Computed properties of Ag3CdHg2P3S12 (C2)

This crystal was derived from NaHgPS4 (I-4) by replacing Na by Ag, then replacing 33.3% of the Hg by Cd in an ordered pattern.

Structure relaxed by r2SCAN in the program VASP. Relaxed separately: the hybrid HSE06 (VASP) and PBEsol (VASP).

Computing times, on virtual CPUs of a shared Intel Xeon server
Method | k-points | One run
r2SCAN (VASP) | 4×4×4 | not given
r2SCAN (GPAW) | 4×4×4 | 9.2 min on 8 CPUs
PBEsol (VASP) | 4×4×4 | not given
mBJ (VASP) | 4×4×4 | not given
LMBJ (VASP) | 4×4×4 | not given
HSE06 (VASP) | 2×2×2 | not given
HSE12 (VASP) | 2×2×2 | not given
One run is the wall time to compute the 21-atom cell from scratch, at fixed geometry with those k-points, plus any analysis of its bands, orbitals and charges, which differs between methods. Semilocal runs correct the energies, forces and stresses of HSE06 (VASP) for a coarse k-mesh, and a single run's time leaves them out.

Spin-orbit coupling is left out of the properties listed below, though the crystal holds Hg. The formation energy's elemental references include orthorhombic P and the S8 molecule. The HSE06 k-mesh is coarse, which can put its gap about 0.1 eV off.

data_Ag3CdHg2P3S12
_symmetry_space_group_name_H-M 'C2'
_symmetry_Int_Tables_number 5
_cell_length_a 18.89
_cell_length_b 9.602
_cell_length_c 5.976
_cell_angle_alpha 90
_cell_angle_beta 108.44
_cell_angle_gamma 90
loop_
_atom_site_label
_atom_site_fract_x
_atom_site_fract_y
_atom_site_fract_z
Ag1 0 0.9991 0
Ag2 0.3323 0.0001 0.3274
P1 0.1669 0.2507 0.1671
P2 0 0.7487 0.5
S1 0.0982 0.3593 0.3092
S2 0.2373 0.3529 0.0224
S3 0.0693 0.8542 0.3556
S4 0.0949 0.1462 0.8875
S5 0.2377 0.1445 0.4459
S6 0.4294 0.1427 0.2204
Cd1 0 0.4996 0
Hg1 0.1662 0.0006 0.6673

Band gap (eV): r2SCAN gives 1.87, HSE06 gives 2.62, PBEsol gives 1.52
Formation energy (eV/atom): r2SCAN gives −0.333, HSE06 gives −0.325, PBEsol gives −0.259
Volume per atom (Å³): r2SCAN gives 24.48, HSE06 gives 24.82, PBEsol gives 23.50
Harmonic-mean electron mass (m_e): r2SCAN gives 0.293, PBEsol gives 0.262

In r2SCAN the gap is indirect; the valence edge is mainly S p and Ag d.

At 0 K, the machine-learned potential PET-MAD-S 1.6 finds no imaginary vibration in a supercell of 42 atoms.